Relaxed structures: Ge3Si3N8

Biaxial strain was applied to Ge3Si3N8 in the (10-10) plane. Positive strain is tensile. Indices refer to the conventional cell of the ordered crystal (R3). On the cubic axes of the simpler crystal in which Si and Ge aren't told apart, (10-10) is of the type {211}. The atoms and the rest of the lattice relaxed, so that the only stress is the imposed one.

Ge3Si3N8 (R3), -1.2% biaxial strain in the (10-10) plane, relaxed in PBE (VASP):
14
Lattice="0.001 -1.884 5.4857 -4.6649 -1.9207 -2.7566 4.6639 -1.9207 -2.7549" pbc="T T T"
Ge 0.56 -3.359 -3.781
N -2.054 -3.877 -1.614
N 2.055 -1.135 -1.499
Si -1.143 -2.387 -1.386
N -2.293 -1.131 -1.071
N 2.375 -3.868 -1.042
Si 1.749 -2.384 -0.334
N 0 -5.385 -0.02
N -0.003 -2.527 -0.004
Ge -3.482 -3.33 1.36
Si -0.588 -2.377 1.689
Ge 2.892 -3.329 2.373
N -0.316 -3.862 2.596
N 0.246 -1.127 2.552

Ge3Si3N8 (R3), +1.2% biaxial strain in the (10-10) plane, relaxed in PBE (VASP):
14
Lattice="-0.0009 -1.9778 5.4158 -4.7772 -1.9434 -2.6948 4.7781 -1.9434 -2.6963" pbc="T T T"
Ge 0.585 -3.406 -3.671
N -2.092 -3.957 -1.552
N 2.082 -1.161 -1.478
Si -1.189 -2.434 -1.342
N 2.44 -3.965 -0.968
N -2.354 -1.165 -1.024
Si 1.78 -2.437 -0.322
N -0.001 -5.502 0.019
N 0.002 -2.575 0.004
Ge -3.545 -3.432 1.372
Si -0.607 -2.444 1.694
Ge 2.987 -3.434 2.344
N 0.264 -1.169 2.518
N -0.352 -3.97 2.578

Ge3Si3N8 (R3), +2.4% biaxial strain in the (10-10) plane, relaxed in PBE (VASP):
14
Lattice="-0.0016 -2.021 5.3826 -4.8335 -1.9565 -2.6664 4.8352 -1.9565 -2.6693" pbc="T T T"
Ge 0.596 -3.432 -3.621
N -2.111 -3.998 -1.524
N 2.096 -1.173 -1.468
Si -1.21 -2.458 -1.323
N -2.385 -1.183 -1.003
N 2.473 -4.014 -0.934
Si 1.797 -2.464 -0.315
N -0.001 -5.563 0.035
N 0.005 -2.601 0.008
Ge -3.577 -3.482 1.376
Si -0.617 -2.476 1.695
Ge 3.032 -3.486 2.332
N 0.273 -1.188 2.501
N -0.369 -4.022 2.569

Ge3Si3N8 (R3), +2.4% biaxial strain in the (10-10) plane, other dimensions held, relaxed in PBE (VASP):
14
Lattice="0 -1.978 5.4514 -4.8343 -1.978 -2.7257 4.8343 -1.978 -2.7257" pbc="T T T"
Ge 0.591 -3.459 -3.717
N -2.107 -4.016 -1.591
N 2.095 -1.186 -1.503
Si -1.206 -2.469 -1.364
N 2.469 -4.02 -0.976
N -2.38 -1.191 -1.021
Si 1.802 -2.469 -0.333
N 0.001 -5.55 -0.005
N 0.001 -2.59 -0.006
Ge -3.585 -3.469 1.366
Si -0.615 -2.461 1.699
Ge 3.025 -3.471 2.351
N 0.278 -1.177 2.524
N -0.368 -4.011 2.575
